Magnetic moments of SrNi3Mn4O12 (Im-3)

The starting structure is that of SrMn7O12 (R-3), with the Mn on one of its sites replaced by Ni.

Method
VASP relaxed the atoms and the lattice in PBE+U, with PBE PAW potentials (O, Mn_pv, Ni_pv, Sr_sv), a 520 eV cutoff, Gaussian smearing of 0.05 eV, U = 3.9 eV on Mn d, U = 6.2 eV on Ni d and 5×5×5 k-points along the computed cell's own vectors. r2SCAN was run once at that geometry, with no U, from the same starting spins. The spins are collinear and spin–orbit coupling is left out, so no moment has an orbital part. An atom's moment is the part within a sphere round it, so the atoms' moments needn't add up to the cell's. In a test, such moments on V to Ni lay typically 0.2 to 0.4 μB from measured ordered moments. In a test, a search of spin orders like the one below ended with antiparallel spins for three in four known antiferromagnets, and with parallel ones for seven in eight ferromagnets.

Computing times, on virtual CPUs of a shared Intel Xeon server
Method | k-points | Work | Runs | Total CPU time
PBE+U (VASP) | 5×5×5 | 1 cell of 20 atoms, relaxed | 11 | 10 h
r2SCAN (VASP) | 5×5×5 | 1 cell of 20 atoms, fixed geometry | 1 | 36 min
A total includes any relaxation, mostly from another method's geometry, and further runs for band edges, spin states, other properties or references, whose cells and meshes can differ.

In a metal, r2SCAN tends to overstate moments. The PBE+U formation energy is against the pure elements, each relaxed by the same method but with no U on Mn or Ni. It includes the fitted corrections of Wang et al. (2021) that the Materials Project uses: −0.687 eV for each O, −1.668 eV for each Mn and −2.541 eV for each Ni. In a test on known compounds, such values lay typically 0.05 eV per atom from measured enthalpies, and over 0.18 in one case of ten. It doesn't show whether the crystal is stable against other compounds.

Structure
The crystal is cubic, Im-3 (No. 204), with a = 7.402 Å. These and the sites are of the conventional cell, and the computed one has 20 atoms.

Element | Site | Position | Spin moment in PBE+U (μB) | Spin moment in r2SCAN (μB)
O | 24g | 0, 0.1880, 0.3055 | −0.06 | 0.05
Mn | 8c | 1/4, 1/4, 1/4 | 3.29 | 3.05
Ni | 6b | 0, 0, 1/2 | 1.76 | 1.58
Sr | 2a | 0, 0, 0 | 0.00 | 0.00

Results
Net spin moment of the 20-atom cell: PBE+U gives 18.00 μB, r2SCAN gives 18.00 μB
Formation energy: PBE+U gives −1.752 eV/atom
Volume: PBE+U gives 10.14 Å³ per atom

In PBE+U the state given has parallel spins, and no gap or one of under 0.1 eV. Its spins started with sizes of 5 μB on Mn and 3 μB on Ni. The crystal was first relaxed from a start with parallel spins, and two other patterns of signs were then tried at that geometry. The first state is the one given. The nearest other had antiparallel spins that don't cancel, with a net moment of 6.02 μB for this cell, and lay within 1 meV per atom of Mn or Ni of it, above or below. So small a difference leaves the true order open. The relaxation kept the symmetry of the atoms and their starting spins. Any distortions of under 0.02 Å were then averaged out. The crystal started in the space group R-3 and ended in Im-3.